Computed properties of LaBi4ScO9 (Cm)

LaBi4ScO9 was built from LaY4LuO9 (Cm; itself made from Y2O3 by substitution) by replacing Lu by Sc, then replacing Y by Bi.

PBEsol: plane-wave DFT (VASP), gave the structure
HSE06: hybrid DFT (VASP), at the PBEsol geometry
MACE-MPA-0: machine-learned potential, relaxed for itself

Computing times, on virtual CPUs of a shared Intel Xeon server
Method | k-points | One run
PBEsol (VASP) | 7×7×3 | 3.4 min on 4 CPUs
r2SCAN (VASP) | 7×7×3 | 6.4 min on 4 CPUs
HSE06 (VASP) | 4×4×2 | 30 min on 16 CPUs
MACE-MPA-0 | n/a | under 1 s on 1 CPU
One run is the wall time to compute the 15-atom cell from scratch, at fixed geometry with those k-points, plus any analysis of its bands, orbitals and charges, which differs between methods.

A machine-learned potential finds that this structure, once disturbed, distorts and gains at least 46 meV per atom. Spin-orbit coupling is left out of the properties listed below, though the crystal holds Bi.

The crystal is monoclinic (Cm). Its primitive cell in extended XYZ format, in Å:
15
Lattice="0 -3.5698 0 -7.2676 1.7849 -0.082 1.4814 0 -8.7715" pbc="T T T"
O -1.529 0 -2.258
O -4.524 -1.785 -0.32
O -3.848 -1.785 -3.014
O -6.396 0 -3.268
O 0.236 -1.785 -5.961
O -6.887 0 -0.092
O -1.113 0 -8.734
O -2.152 0 -5.382
O -4.491 -1.785 -6.166
Bi -1.213 -1.785 -4.308
Bi -4.42 0 -4.5
Bi 0.806 0 -7.239
Bi -3.117 0 -7.726
La -6.461 -1.785 -1.757
Sc -2.662 -1.785 -1.331

At 0 K, MACE-MPA-0 finds it unstable, with imaginary vibration at the zone centre (down to 100i cm⁻¹).

Method | Band gap (eV) | Formation energy (eV/atom) | Volume per atom (Å³) | Harmonic-mean electron mass (m_e)
PBEsol | 1.94 | −1.957 | 15.20 | 0.427
HSE06 | 2.96 | n/a | n/a | n/a
MACE-MPA-0 | n/a | −2.046 | 15.93 | n/a

In PBEsol the gap is indirect; the valence edge is mainly O p; the conduction edge is mainly Bi p.